Relaxed structures: In2GaSe2S

In In2GaSe2S, a fraction x of the In atoms was replaced by Al. Every composition used one cell of 12 atoms with 4 of these sites, and the atoms and the lattice relaxed.

AlIn3Ga2Se4S2 (Cm), relaxed in PBE+D3(BJ) (VASP):
{"group": "Cm", "cell": {"a": 19.729, "b": 3.822, "c": 9.289, "beta": 117.35}, "sites": [["Al", "2a", 0.0815, 0, 0.8048], ["Ga", "2a", 0.1706, 0.5, 0.3273], ["Ga", "2a", 0.2367, 0.5, 0.1546], ["In", "2a", 0.0036, 0, 0.9744], ["In", "2a", 0.3331, 0, 0.6716], ["In", "2a", 0.409, 0, 0.4854], ["S", "2a", 0.0577, 0.5, 0.6424], ["S", "2a", 0.2105, 0, 0.976], ["Se", "2a", 0.0861, 0, 0.2965], ["Se", "2a", 0.2348, 0.5, 0.6256], ["Se", "2a", 0.379, 0.5, 0.2679], ["Se", "2a", 0.4129, 0, 0.9851]]}
